Relaxed structures: SrAl2HfO6

Biaxial strain was applied to SrAl2HfO6 in the (001) plane. Positive strain is tensile. Indices refer to the conventional cell of the ordered crystal (Imm2). The atoms and the rest of the lattice relaxed, so that the only stress is the imposed one.

SrAl2HfO6 (Imm2), -1.6% biaxial strain in the (001) plane, relaxed in PBE (VASP):
{"group": "Imm2", "cell": {"a": 5.291, "b": 7.389, "c": 5.297}, "sites": [["Al", "4d", 0, 0.2442, 0.5002], ["Hf", "2b", 0, 0.5, 0.0359], ["O", "2a", 0, 0, 0.4336], ["O", "2b", 0, 0.5, 0.6394], ["O", "8e", 0.2262, 0.3059, 0.2235], ["Sr", "2a", 0, 0, 0.997]]}

SrAl2HfO6 (Imm2), -0.8% biaxial strain in the (001) plane, relaxed in PBE (VASP):
{"group": "Imm2", "cell": {"a": 5.334, "b": 7.449, "c": 5.273}, "sites": [["Al", "4d", 0, 0.2431, 0.4998], ["Hf", "2b", 0, 0.5, 0.0372], ["O", "2a", 0, 0, 0.4344], ["O", "2b", 0, 0.5, 0.6413], ["O", "8e", 0.2255, 0.3062, 0.223], ["Sr", "2a", 0, 0, 0.9954]]}

SrAl2HfO6 (Imm2), +0.8% biaxial strain in the (001) plane, relaxed in PBE (VASP):
{"group": "Imm2", "cell": {"a": 5.42, "b": 7.569, "c": 5.227}, "sites": [["Al", "4d", 0, 0.2409, 0.5013], ["Hf", "2b", 0, 0.5, 0.9598], ["O", "2a", 0, 0, 0.5642], ["O", "2b", 0, 0.5, 0.3548], ["O", "8e", 0.2242, 0.3071, 0.7777], ["Sr", "2a", 0, 0, 0.0078]]}

SrAl2HfO6 (Imm2), +1.6% biaxial strain in the (001) plane, relaxed in PBE (VASP):
{"group": "Imm2", "cell": {"a": 5.463, "b": 7.629, "c": 5.205}, "sites": [["Al", "4d", 0, 0.2398, 0.502], ["Hf", "2b", 0, 0.5, 0.9582], ["O", "2a", 0, 0, 0.5635], ["O", "2b", 0, 0.5, 0.3527], ["O", "8e", 0.2235, 0.3076, 0.778], ["Sr", "2a", 0, 0, 0.0094]]}

SrAl2HfO6 (Imm2), +1.6% biaxial strain in the (001) plane, other dimensions held, relaxed in PBE (VASP):
{"group": "Imm2", "cell": {"a": 5.463, "b": 7.629, "c": 5.25}, "sites": [["Al", "4d", 0, 0.2397, 0.5019], ["Hf", "2b", 0, 0.5, 0.9583], ["O", "2a", 0, 0, 0.5649], ["O", "2b", 0, 0.5, 0.3513], ["O", "8e", 0.2237, 0.308, 0.7783], ["Sr", "2a", 0, 0, 0.0086]]}
